Relaxed structures: BaPbZr2O6

One point defect at a time was put into BaPbZr2O6: O vacancy (6-fold site); Pb interstitial. The perfect cell has 30 atoms. Its lattice was held, and the atoms relaxed.

A neutral O vacancy (6-fold site) in BaPbZr2O6 (Amm2), 30-atom cell, relaxed in PBEsol (VASP):
{"group": "Amm2", "cell": {"a": 8.317, "b": 17.644, "c": 5.952}, "sites": [["Ba", "2b", 0.5, 0, 0.0056], ["Ba", "4e", 0.5, 0.1664, 0.5058], ["O", "2a", 0, 0, 0.3987], ["O", "4d", 0, 0.1513, 0.964], ["O", "4e", 0.5, 0.1805, 0.9879], ["O", "8f", 0.2249, 0.2458, 0.7281], ["O", "8f", 0.2764, 0.0822, 0.7412], ["O", "8f", 0.2786, 0.0837, 0.2497], ["Pb", "2a", 0, 0, 0.9917], ["Pb", "4d", 0, 0.1772, 0.5589], ["Zr", "4c", 0.2354, 0, 0.5043], ["Zr", "8f", 0.2507, 0.1635, 0.0064]]}

A neutral Pb interstitial in BaPbZr2O6 (Amm2), 30-atom cell, relaxed in PBEsol (VASP):
31
Lattice="-5.952 0 -0.012 0.0168 0 -8.3171 -2.976 -8.8221 -0.006" pbc="T T T"
O -4.421 -4.437 -6.605
O -4.45 -1.489 -6.621
O -4.405 -7.375 -6.47
O -7.401 -4.433 -6.387
Zr -5.898 -3.029 -6.366
Zr -2.974 -5.853 -6.318
O -1.469 -1.504 -6.259
Zr -2.904 -0.019 -6.322
O -7.371 -7.321 -6.123
O -5.687 -8.449 -4.194
Pb -3.449 -8.071 -4.19
Pb -6.258 -6.076 -4.195
O -2.851 -5.483 -4.188
O -5.765 -3.322 -4.194
Pb -2.297 -3.214 -4.187
Pb -4.557 -1.37 -4.192
O -7.379 -7.321 -2.272
Zr -2.983 -5.853 -2.06
O -1.477 -1.504 -2.113
Zr -2.913 -0.019 -2.055
O -7.409 -4.433 -2.009
Zr -5.907 -3.029 -2.023
O -4.415 -7.375 -1.913
O -4.431 -4.437 -1.778
O -4.46 -1.489 -1.762
O -5.954 -8.715 -0.036
O -2.733 -6.015 -0.03
Ba -5.968 -5.933 -0.036
O -6.149 -2.954 -0.036
Ba -2.915 -2.948 -0.03
Ba -5.922 -0.018 -0.036
